Relaxed structures: BaRh2Zn2

In BaRh2Zn2, one Ba atom in 5 was replaced by Sr, Cs or La. All runs used one cell of 25 atoms, in which the atoms and the lattice relaxed.

BaRh2Zn2 (I4/mmm), relaxed in r2SCAN:
{"group": "I4/mmm", "cell": {"a": 4.545, "c": 9.906}, "sites": [["Ba", "2a", 0, 0, 0], ["Rh", "4d", 0, 0.5, 0.25], ["Zn", "4e", 0, 0, 0.3517]]}

BaRh2Zn2 (I4/mmm), relaxed in HSE06:
{"group": "I4/mmm", "cell": {"a": 4.599, "c": 9.916}, "sites": [["Ba", "2a", 0, 0, 0], ["Rh", "4d", 0, 0.5, 0.25], ["Zn", "4e", 0, 0, 0.3442]]}

BaRh2Zn2 (I4/mmm), relaxed in HSE03:
{"group": "I4/mmm", "cell": {"a": 4.596, "c": 9.917}, "sites": [["Ba", "2a", 0, 0, 0], ["Rh", "4d", 0, 0.5, 0.25], ["Zn", "4e", 0, 0, 0.3456]]}

Sr substituting for Ba in BaRh2Zn2 (I4/mmm), 1 in 5, relaxed in r2SCAN:
{"group": "I4/m", "cell": {"a": 10.071, "c": 9.945}, "sites": [["Ba", "8h", 0.0955, 0.2912, 0.5], ["Rh", "4d", 0, 0.5, 0.25], ["Rh", "16i", 0.1097, 0.7911, 0.2473], ["Sr", "2a", 0, 0, 0], ["Zn", "4e", 0, 0, 0.3144], ["Zn", "16i", 0.0912, 0.2972, 0.1368]]}

Sr substituting for Ba in BaRh2Zn2 (I4/mmm), 1 in 5, relaxed in PBEsol:
{"group": "I4/m", "cell": {"a": 9.943, "c": 9.847}, "sites": [["Ba", "8h", 0.0944, 0.2908, 0.5], ["Rh", "4d", 0, 0.5, 0.25], ["Rh", "16i", 0.1111, 0.7895, 0.2491], ["Sr", "2a", 0, 0, 0], ["Zn", "4e", 0, 0, 0.3183], ["Zn", "16i", 0.0897, 0.296, 0.1316]]}

Sr substituting for Ba in BaRh2Zn2 (I4/mmm), 1 in 5, relaxed in HSE06:
{"group": "I4/m", "cell": {"a": 10.236, "c": 9.826}, "sites": [["Ba", "8h", 0.0986, 0.2958, 0.5], ["Rh", "4d", 0, 0.5, 0.25], ["Rh", "16i", 0.1047, 0.7961, 0.2477], ["Sr", "2a", 0, 0, 0], ["Zn", "4e", 0, 0, 0.3272], ["Zn", "16i", 0.0957, 0.2987, 0.1477]]}

Sr substituting for Ba in BaRh2Zn2 (I4/mmm), 1 in 5, relaxed in HSE03:
{"group": "I4/m", "cell": {"a": 10.227, "c": 9.843}, "sites": [["Ba", "8h", 0.0983, 0.2954, 0.5], ["Rh", "4d", 0, 0.5, 0.25], ["Rh", "16i", 0.1052, 0.7956, 0.2479], ["Sr", "2a", 0, 0, 0], ["Zn", "4e", 0, 0, 0.327], ["Zn", "16i", 0.0952, 0.2986, 0.1462]]}

Cs substituting for Ba in BaRh2Zn2 (I4/mmm), 1 in 5, relaxed in r2SCAN:
{"group": "I4/m", "cell": {"a": 10.112, "c": 10.755}, "sites": [["Ba", "8h", 0.1043, 0.3129, 0.5], ["Cs", "2a", 0, 0, 0], ["Rh", "4d", 0, 0.5, 0.25], ["Rh", "16i", 0.0785, 0.8171, 0.2535], ["Zn", "4e", 0, 0, 0.3879], ["Zn", "16i", 0.121, 0.3026, 0.1814]]}

Cs substituting for Ba in BaRh2Zn2 (I4/mmm), 1 in 5, relaxed in PBEsol:
{"group": "I4/m", "cell": {"a": 10.007, "c": 10.367}, "sites": [["Ba", "8h", 0.1041, 0.3127, 0.5], ["Cs", "2a", 0, 0, 0], ["Rh", "4d", 0, 0.5, 0.25], ["Rh", "16i", 0.0784, 0.8161, 0.2454], ["Zn", "4e", 0, 0, 0.3855], ["Zn", "16i", 0.1225, 0.3044, 0.1692]]}

Cs substituting for Ba in BaRh2Zn2 (I4/mmm), 1 in 5, relaxed in HSE06:
{"group": "I4/m", "cell": {"a": 10.233, "c": 10.499}, "sites": [["Ba", "8h", 0.1022, 0.3098, 0.5], ["Cs", "2a", 0, 0, 0], ["Rh", "4d", 0, 0.5, 0.25], ["Rh", "16i", 0.0845, 0.8122, 0.2556], ["Zn", "4e", 0, 0, 0.3788], ["Zn", "16i", 0.1147, 0.3014, 0.1775]]}

Cs substituting for Ba in BaRh2Zn2 (I4/mmm), 1 in 5, relaxed in HSE03:
{"group": "I4/m", "cell": {"a": 10.229, "c": 10.524}, "sites": [["Ba", "8h", 0.1023, 0.3101, 0.5], ["Cs", "2a", 0, 0, 0], ["Rh", "4d", 0, 0.5, 0.25], ["Rh", "16i", 0.0839, 0.8127, 0.2551], ["Zn", "4e", 0, 0, 0.3798], ["Zn", "16i", 0.1154, 0.3016, 0.1772]]}

La substituting for Ba in BaRh2Zn2 (I4/mmm), 1 in 5, relaxed in r2SCAN:
{"group": "I4/m", "cell": {"a": 10.127, "c": 9.74}, "sites": [["Ba", "8h", 0.1038, 0.3049, 0.5], ["La", "2a", 0, 0, 0], ["Rh", "4d", 0, 0.5, 0.25], ["Rh", "16i", 0.0889, 0.8098, 0.236], ["Zn", "4e", 0, 0, 0.37], ["Zn", "16i", 0.1119, 0.305, 0.1498]]}

La substituting for Ba in BaRh2Zn2 (I4/mmm), 1 in 5, relaxed in PBEsol:
{"group": "I4/m", "cell": {"a": 10.02, "c": 9.559}, "sites": [["Ba", "8h", 0.1035, 0.304, 0.5], ["La", "2a", 0, 0, 0], ["Rh", "4d", 0, 0.5, 0.25], ["Rh", "16i", 0.0901, 0.8083, 0.2357], ["Zn", "4e", 0, 0, 0.3706], ["Zn", "16i", 0.111, 0.3052, 0.1421]]}

La substituting for Ba in BaRh2Zn2 (I4/mmm), 1 in 5, relaxed in HSE06:
{"group": "I4/m", "cell": {"a": 10.231, "c": 9.704}, "sites": [["Ba", "8h", 0.1035, 0.3049, 0.5], ["La", "2a", 0, 0, 0], ["Rh", "4d", 0, 0.5, 0.25], ["Rh", "16i", 0.0899, 0.8087, 0.2346], ["Zn", "4e", 0, 0, 0.3627], ["Zn", "16i", 0.1114, 0.305, 0.1544]]}

La substituting for Ba in BaRh2Zn2 (I4/mmm), 1 in 5, relaxed in HSE03:
{"group": "I4/m", "cell": {"a": 10.227, "c": 9.72}, "sites": [["Ba", "8h", 0.1036, 0.305, 0.5], ["La", "2a", 0, 0, 0], ["Rh", "4d", 0, 0.5, 0.25], ["Rh", "16i", 0.0895, 0.809, 0.2346], ["Zn", "4e", 0, 0, 0.3641], ["Zn", "16i", 0.1117, 0.3051, 0.1536]]}
